Relaxed structures: InGaAs2

Superlattices of InGaAs2 and AlGaAs2 were built with (001) interfaces. Each has n planes of In and then n of Al, and n was varied. Each stands free: its atoms and lattice relaxed, so the two kinds of layer share one in-plane lattice. The two pure crystals are given unstrained, in the same structure.

AlInGa2As4 (P-4m2), 1 + 1 superlattice, relaxed in PBEsol (VASP):
{"group": "P-4m2", "cell": {"a": 4.081, "c": 11.558}, "sites": [["Al", "1a", 0, 0, 0], ["As", "2g", 0, 0.5, 0.3603], ["As", "2g", 0, 0.5, 0.8797], ["Ga", "2f", 0.5, 0.5, 0.2411], ["In", "1d", 0, 0, 0.5]]}

AlInGa2As4 (P-4m2), 2 + 2 superlattice, relaxed in PBEsol (VASP):
{"group": "P-4m2", "cell": {"a": 4.081, "c": 23.113}, "sites": [["Al", "2e", 0, 0, 0.1205], ["As", "2g", 0, 0.5, 0.0604], ["As", "2g", 0, 0.5, 0.3006], ["As", "2g", 0, 0.5, 0.5596], ["As", "2g", 0, 0.5, 0.8194], ["Ga", "1b", 0.5, 0.5, 0], ["Ga", "1c", 0.5, 0.5, 0.5], ["Ga", "2f", 0.5, 0.5, 0.241], ["In", "2e", 0, 0, 0.3705]]}
